Relaxed structures: BiCuSeO

Films of BiCuSeO with (100) faces were cut to different thicknesses. Each has the bulk's composition, and bare surfaces. Indices refer to the conventional cell of the ordered crystal (P4/nmm). The in-plane lattice was held at the bulk's, and all atoms relaxed.

The (100) surface of BiCuSeO (P4/nmm), 3.9 Å film, relaxed in r2SCAN (VASP):
8
Lattice="3.9223 0 0 0 9.0206 0 0 0 14.9494" pbc="T T F"
Se 1.961 6.142 6.433
O 0 0.041 6.505
Bi 1.961 1.265 6.803
Cu 0 5.009 7.06
Cu 1.961 4.012 7.889
Bi 0 7.755 8.147
O 1.961 8.98 8.444
Se 0 2.879 8.517

The (100) surface of BiCuSeO (P4/nmm), 3.9 Å film, relaxed in PBEsol (VASP):
8
Lattice="3.8987 0 0 0 8.8875 0 0 0 14.9494" pbc="T T F"
Se 1.949 6.049 6.4
O 0 0.038 6.479
Bi 1.949 1.265 6.812
Cu 0 4.937 7.056
Cu 1.949 3.951 7.893
Bi 0 7.623 8.137
Se 0 2.839 8.549
O 1.949 8.85 8.47

The (100) surface of BiCuSeO (P4/nmm), 5.8 Å film, relaxed in r2SCAN (VASP):
12
Lattice="3.9223 0 0 0 9.0206 0 0 0 16.8987" pbc="T T F"
Se 1.961 5.863 6.241
O 0 0.02 6.593
Bi 1.961 1.121 6.634
Cu 0 4.742 6.958
Se 0 2.801 8.449
Cu 1.961 5.071 8.449
Bi 0 7.632 8.449
O 1.961 8.952 8.449
Cu 0 4.742 9.94
O 0 0.02 10.306
Bi 1.961 1.121 10.265
Se 1.961 5.863 10.658

The (100) surface of BiCuSeO (P4/nmm), 5.8 Å film, relaxed in PBEsol (VASP):
12
Lattice="3.8987 0 0 0 8.8875 0 0 0 16.8987" pbc="T T F"
Se 1.949 5.851 6.288
O 0 0.005 6.55
Bi 1.949 1.105 6.634
Cu 0 4.714 6.956
Se 0 2.786 8.449
Cu 1.949 4.837 8.449
Bi 0 7.462 8.449
O 1.949 8.808 8.449
Cu 0 4.714 9.943
O 0 0.005 10.349
Bi 1.949 1.105 10.265
Se 1.949 5.851 10.611

The (100) surface of BiCuSeO (P4/nmm), 7.8 Å film, relaxed in r2SCAN (VASP):
16
Lattice="3.9223 0 0 0 9.0206 0 0 0 18.8481" pbc="T T F"
Se 1.961 6.153 6.417
O 0 0.185 6.459
Bi 1.961 1.332 6.662
Cu 0 4.965 7.018
Bi 0 7.812 8.137
Se 0 2.961 8.283
O 1.961 0.096 8.381
Cu 1.961 4.73 8.542
Cu 0 4.29 10.306
O 0 8.925 10.467
Se 1.961 6.06 10.565
Bi 1.961 1.208 10.711
Cu 1.961 4.055 11.83
Bi 0 7.688 12.186
Se 0 2.868 12.431
O 1.961 8.835 12.389

The (100) surface of BiCuSeO (P4/nmm), 7.8 Å film, relaxed in PBEsol (VASP):
16
Lattice="3.8987 0 0 0 8.8875 0 0 0 18.8481" pbc="T T F"
O 0 0.132 6.45
Se 1.949 6.012 6.439
Bi 1.949 1.276 6.665
Cu 0 4.844 7.051
Bi 0 7.64 8.185
Se 0 2.86 8.344
O 1.949 0.071 8.407
Cu 1.949 4.582 8.555
Cu 0 4.306 10.293
O 0 8.817 10.441
Se 1.949 6.027 10.504
Bi 1.949 1.247 10.663
Cu 1.949 4.043 11.797
Bi 0 7.611 12.183
Se 0 2.876 12.409
O 1.949 8.756 12.398

The (100) surface of BiCuSeO (P4/nmm), 9.7 Å film, relaxed in r2SCAN (VASP):
20
Lattice="3.9223 0 0 0 9.0206 0 0 0 20.7975" pbc="T T F"
Se 1.961 6.046 6.343
O 0 0.073 6.501
Bi 1.961 1.216 6.654
Cu 0 4.852 6.943
Bi 0 7.63 8.174
Se 0 2.891 8.34
O 1.961 8.977 8.388
Cu 1.961 4.607 8.457
Bi 1.961 1.038 10.399
Cu 0 4.499 10.399
Se 1.961 6.003 10.399
O 0 8.928 10.399
Cu 1.961 4.607 12.34
O 1.961 8.977 12.41
Se 0 2.891 12.458
Bi 0 7.63 12.624
Cu 0 4.852 13.855
Bi 1.961 1.216 14.143
O 0 0.073 14.296
Se 1.961 6.046 14.455

The (100) surface of BiCuSeO (P4/nmm), 9.7 Å film, relaxed in PBEsol (VASP):
20
Lattice="3.8987 0 0 0 8.8875 0 0 0 20.7975" pbc="T T F"
Se 1.949 5.909 6.364
O 0 0.084 6.486
Bi 1.949 1.226 6.674
Cu 0 4.745 6.988
Bi 0 7.502 8.204
Se 0 2.838 8.429
O 1.949 8.837 8.394
Cu 1.949 4.548 8.508
Bi 1.949 1.057 10.399
Cu 0 4.478 10.399
Se 1.949 5.999 10.399
O 0 8.771 10.399
Cu 1.949 4.548 12.29
Se 0 2.838 12.369
O 1.949 8.837 12.404
Bi 0 7.502 12.594
Cu 0 4.745 13.809
Bi 1.949 1.226 14.124
O 0 0.084 14.311
Se 1.949 5.909 14.433
